Relaxed structures: CuBr

The crystal structure of CuBr was changed from Pa-3 to zinc blende, P63/mmc or wurtzite. The composition was held, and the atoms and the lattice relaxed within each structure's symmetry.

CuBr (P63/mmc), unstable to distortion according to a learned potential, relaxed in PBEsol (VASP):
{"group": "P6_3/mmc", "cell": {"a": 4.079, "c": 5.809}, "sites": [["Br", "2d", "1/3", "2/3", 0.75], ["Cu", "2b", 0, 0, 0.25]]}
